Relaxed structures: Pd3In

In Pd3In, one In atom in 8 was replaced by Li or Ti. All runs used one cell of 32 atoms, in which the atoms and the lattice relaxed.

Li substituting for In in Pd3In (I4/mmm), 1 in 8, relaxed in r2SCAN:
{"group": "I4/mmm", "cell": {"a": 8.168, "c": 15.164}, "sites": [["In", "2a", 0, 0, 0], ["In", "4c", 0, 0.5, 0], ["In", "8f", 0.25, 0.25, 0.25], ["Li", "2b", 0, 0, 0.5], ["Pd", "4d", 0, 0.5, 0.25], ["Pd", "4e", 0, 0, 0.2499], ["Pd", "8h", 0.2471, 0.2471, 0.5], ["Pd", "16n", 0, 0.2466, 0.3759], ["Pd", "16n", 0, 0.2507, 0.1244]]}

Li substituting for In in Pd3In (I4/mmm), 1 in 8, relaxed in PBEsol:
{"group": "I4/mmm", "cell": {"a": 8.095, "c": 15.104}, "sites": [["In", "2a", 0, 0, 0], ["In", "4c", 0, 0.5, 0], ["In", "8f", 0.25, 0.25, 0.25], ["Li", "2b", 0, 0, 0.5], ["Pd", "4d", 0, 0.5, 0.25], ["Pd", "4e", 0, 0, 0.2497], ["Pd", "8h", 0.2468, 0.2468, 0.5], ["Pd", "16n", 0, 0.2463, 0.376], ["Pd", "16n", 0, 0.2508, 0.1243]]}

Li substituting for In in Pd3In (I4/mmm), 1 in 8, relaxed in r2SCAN+SOC:
{"group": "I4/mmm", "cell": {"a": 8.196, "c": 15.058}, "sites": [["In", "2a", 0, 0, 0], ["In", "4c", 0, 0.5, 0], ["In", "8f", 0.25, 0.25, 0.25], ["Li", "2b", 0, 0, 0.5], ["Pd", "4d", 0, 0.5, 0.25], ["Pd", "4e", 0, 0, 0.25], ["Pd", "8h", 0.2474, 0.2474, 0.5], ["Pd", "16n", 0, 0.2466, 0.376], ["Pd", "16n", 0, 0.2507, 0.1245]]}

Li substituting for In in Pd3In (I4/mmm), 1 in 8, relaxed in HSE06:
{"group": "I4/mmm", "cell": {"a": 8.227, "c": 15.0}, "sites": [["In", "2a", 0, 0, 0], ["In", "4c", 0, 0.5, 0], ["In", "8f", 0.25, 0.25, 0.25], ["Li", "2b", 0, 0, 0.5], ["Pd", "4d", 0, 0.5, 0.25], ["Pd", "4e", 0, 0, 0.2499], ["Pd", "8h", 0.2482, 0.2482, 0.5], ["Pd", "16n", 0, 0.2469, 0.3759], ["Pd", "16n", 0, 0.2507, 0.1245]]}

Ti substituting for In in Pd3In (I4/mmm), 1 in 8, relaxed in r2SCAN:
{"group": "I4/mmm", "cell": {"a": 8.171, "c": 15.192}, "sites": [["In", "2a", 0, 0, 0], ["In", "4c", 0, 0.5, 0], ["In", "8f", 0.25, 0.25, 0.25], ["Pd", "4d", 0, 0.5, 0.25], ["Pd", "4e", 0, 0, 0.2476], ["Pd", "8h", 0.2421, 0.2421, 0.5], ["Pd", "16n", 0, 0.2448, 0.3757], ["Pd", "16n", 0, 0.2511, 0.123], ["Ti", "2b", 0, 0, 0.5]]}

Ti substituting for In in Pd3In (I4/mmm), 1 in 8, relaxed in PBEsol:
{"group": "I4/mmm", "cell": {"a": 8.102, "c": 15.127}, "sites": [["In", "2a", 0, 0, 0], ["In", "4c", 0, 0.5, 0], ["In", "8f", 0.25, 0.25, 0.25], ["Pd", "4d", 0, 0.5, 0.25], ["Pd", "4e", 0, 0, 0.2477], ["Pd", "8h", 0.2423, 0.2423, 0.5], ["Pd", "16n", 0, 0.2449, 0.3757], ["Pd", "16n", 0, 0.2511, 0.1231], ["Ti", "2b", 0, 0, 0.5]]}

Ti substituting for In in Pd3In (I4/mmm), 1 in 8, relaxed in r2SCAN+SOC:
{"group": "I4/mmm", "cell": {"a": 8.173, "c": 15.179}, "sites": [["In", "2a", 0, 0, 0], ["In", "4c", 0, 0.5, 0], ["In", "8f", 0.25, 0.25, 0.25], ["Pd", "4d", 0, 0.5, 0.25], ["Pd", "4e", 0, 0, 0.2476], ["Pd", "8h", 0.242, 0.242, 0.5], ["Pd", "16n", 0, 0.2447, 0.3756], ["Pd", "16n", 0, 0.2512, 0.123], ["Ti", "2b", 0, 0, 0.5]]}

Ti substituting for In in Pd3In (I4/mmm), 1 in 8, relaxed in HSE06:
{"group": "I4/mmm", "cell": {"a": 8.206, "c": 15.086}, "sites": [["In", "2a", 0, 0, 0], ["In", "4c", 0, 0.5, 0], ["In", "8f", 0.25, 0.25, 0.25], ["Pd", "4d", 0, 0.5, 0.25], ["Pd", "4e", 0, 0, 0.2472], ["Pd", "8h", 0.2416, 0.2416, 0.5], ["Pd", "16n", 0, 0.2442, 0.3757], ["Pd", "16n", 0, 0.2514, 0.1228], ["Ti", "2b", 0, 0, 0.5]]}
